Relaxed structures: LuPd2Si2

In LuPd2Si2, every Si atom was replaced by Ga or Ge. Each began in the structure of LuPd2Si2, and the atoms and the lattice relaxed within its symmetry.

LuPd2Ga2 (I4/mmm), relaxed in PBEsol:
{"group": "I4/mmm", "cell": {"a": 4.052, "c": 10.555}, "sites": [["Ga", "4e", 0, 0, 0.3853], ["Lu", "2a", 0, 0, 0], ["Pd", "4d", 0, 0.5, 0.25]]}

LuPd2Ge2 (I4/mmm), relaxed in r2SCAN:
{"group": "I4/mmm", "cell": {"a": 4.188, "c": 10.136}, "sites": [["Ge", "4e", 0, 0, 0.3824], ["Lu", "2a", 0, 0, 0], ["Pd", "4d", 0, 0.5, 0.25]]}

LuPd2Ge2 (I4/mmm), relaxed in PBEsol:
{"group": "I4/mmm", "cell": {"a": 4.159, "c": 10.097}, "sites": [["Ge", "4e", 0, 0, 0.3822], ["Lu", "2a", 0, 0, 0], ["Pd", "4d", 0, 0.5, 0.25]]}

LuPd2Ga2 (I4/mmm), held on the lattice of LuPd2Si2, relaxed in r2SCAN:
{"group": "I4/mmm", "cell": {"a": 4.071, "c": 9.958}, "sites": [["Ga", "4e", 0, 0, 0.3837], ["Lu", "2a", 0, 0, 0], ["Pd", "4d", 0, 0.5, 0.25]]}

LuPd2Ga2 (I4/mmm), held on the lattice of LuPd2Si2, relaxed in PBEsol:
{"group": "I4/mmm", "cell": {"a": 4.041, "c": 9.935}, "sites": [["Ga", "4e", 0, 0, 0.3843], ["Lu", "2a", 0, 0, 0], ["Pd", "4d", 0, 0.5, 0.25]]}
